Computed properties of Ru3Sn2Si (Cmmm)

Ru3Sn2Si was derived from Ru3Al2Si (Cmmm) by replacing Al by Sn.

How was it computed?
We optimised the atoms and lattice with plane-wave r2SCAN in our DFT code, keeping the symmetry. For comparison we relaxed it with the hybrid HSE06 (our DFT code) and PBEsol (our DFT code).

Computing times, on virtual CPUs of a shared AMD EPYC server
Method | k-points | One run
r2SCAN (our DFT code) | 9×9×12 | 1.7 min on 1 CPU
r2SCAN (VASP) | 9×9×12 | not given
PBEsol (our DFT code) | 9×9×12 | 49 s on 1 CPU
MS0 (VASP) | 9×9×12 | not given
r2SCAN+rVV10 (our DFT code) | 9×9×12 | 62 s on 1 CPU
HSE06 (our DFT code) | 7×7×10 | 88 s on 6 CPUs
RPA@r2SCAN (VASP) | n/a | not given
One run is the wall time to compute the 6-atom cell from scratch, at fixed geometry with those k-points, plus any analysis of its bands, orbitals and charges, which differs between methods. The RPA's time for a cell covers about twenty starts of its program, on the primitive cell and several k-meshes, which count as one run.

A machine-learned potential finds that this structure, once disturbed, distorts and gains at least 6 meV per atom. HSE06 tends to make a metal's bands too wide and its moments too large, so a GGA is often nearer to measurement. The density of states is a broadened average over interpolated bands, and can be 20% or more from the value at the Fermi level itself.

Where are the atoms?
data_Ru3Sn2Si
_symmetry_space_group_name_H-M 'Cmmm'
_symmetry_Int_Tables_number 65
_cell_length_a 4.484
_cell_length_b 13.176
_cell_length_c 3.088
_cell_angle_alpha 90
_cell_angle_beta 90
_cell_angle_gamma 90
loop_
_atom_site_label
_atom_site_fract_x
_atom_site_fract_y
_atom_site_fract_z
Sn1 0 0.1668 0.5
Si1 0 0.5 0.5
Ru1 0 0 0
Ru2 0 0.3485 0

What is known of its stability?
At 0 K, r2SCAN finds it unstable, with imaginary vibration at the zone centre (down to 41i cm⁻¹), though PBEsol finds no imaginary vibration at the zone centre. The RPA's numerical error is about 5 meV per atom in a crystal with a clear gap and 15 in one without, or at times three times that, so it doesn't resolve smaller differences. In RPA@r2SCAN (VASP), at the r2SCAN geometry, this crystal's formation energy from the elements is −0.204 eV/atom.

What does the calculation predict?
Formation energy (eV/atom): r2SCAN gives −0.157, HSE06 gives −0.324, PBEsol gives −0.217
Volume per atom (Å³): r2SCAN gives 15.21, HSE06 gives 14.99, PBEsol gives 15.07
Bulk modulus (GPa): HSE06 gives 221, PBEsol gives 209
Density of states at E_F (states/eV per atom): r2SCAN gives 0.30, HSE06 gives 0.17, PBEsol gives 0.33

It has no band gap in r2SCAN, and the states at the Fermi level are mainly Ru d. It has none in HSE06 either. The machine-learned potential SevenNet-l3i5 disagrees on the volume per atom, giving 16.48 Å³. Local-orbital PBEsol in the program CP2K disagrees on the formation energy, giving −0.017 eV/atom.